Cubic MoMnOsZn from first principles

This crystal was built from MoMnFeAl (F-43m) by replacing Al by Zn, then replacing Fe by Os.

How was it computed?
We optimised the atoms and lattice with plane-wave PBEsol in GPAW, keeping the symmetry. We then ran r2SCAN (Quantum ESPRESSO) on the result. For comparison we relaxed it with the machine-learned potential MACE-MPA-0.

Computing times, on virtual CPUs of a shared Intel Xeon server
Method | k-points | One run
PBEsol (GPAW) | 10×10×10 | 2.1 min on 2 CPUs
r2SCAN (Quantum ESPRESSO) | 10×10×10 | not given
TM (VASP) | 10×10×10 | not given
MACE-MPA-0 | n/a | under 1 s on 1 CPU
PBEsol+DMFT (w2dynamics) | 18×18×18 | not given
One run is the wall time to compute the 4-atom cell from scratch, at fixed geometry with those k-points, plus any analysis of its bands, orbitals and charges, which differs between methods. DMFT's k-points and times are for primitive cells, which can have fewer atoms, and one run covers its bands and all the iterations of its loop.

The formation energy's elemental references include antiferromagnetic fcc Mn. The Fermi velocity is from interpolated bands, which at times puts it 10 to 20% too low. The density of states is a broadened average over interpolated bands, and can be 20% or more from the value at the Fermi level itself. The spins were started parallel, and another order may lie lower.

Where are the atoms?
The crystal is cubic (F-43m). Its primitive cell in POSCAR format:
MoMnOsZn
1.0
-2.1144 -2.1144 2.9903
0 -4.2289 0
2.1144 -2.1144 2.9903
Zn Mn Os Mo
1 1 1 1
Direct
0.5 0.5 0.5
0.75 0.75 0.75
0.25 0.25 0.25
0 0 0

What is known of its stability?
At 0 K, MACE-MPA-0 finds no imaginary vibration in a supercell of 32 atoms. In PBEsol it is unstable against its elements.

What does the calculation predict?
Property | Method and value
Formation energy (eV/atom) | PBEsol gives 0.141, MACE-MPA-0 gives 0.098
Spin moment per atom (μB) | PBEsol gives 0.23, r2SCAN gives 1.01
Volume per atom (Å³) | PBEsol gives 13.37, MACE-MPA-0 gives 14.12
Bulk modulus (GPa) | MACE-MPA-0 gives 211
Density of states at E_F (states/eV per atom) | PBEsol gives 0.72, r2SCAN gives 0.74
Mean Fermi velocity (10⁵ m/s) | PBEsol gives 2.7, r2SCAN gives 3.5

It has no band gap in PBEsol, and the states at the Fermi level are mainly Mn d and Os d. Dynamical mean-field theory (PBEsol+DMFT in w2dynamics; U = 6 eV and J = 0.76 eV on Mn d; U = 3.2 eV and J = 0.53 eV on Mo d) describes the paramagnet at 600 K. Such results depend on U and J. The paramagnet is a metal whose quasiparticles are damped, so its mass enhancement is rough. It has a mass enhancement of 2.5 and unscreened d moments of up to 1.6 μB.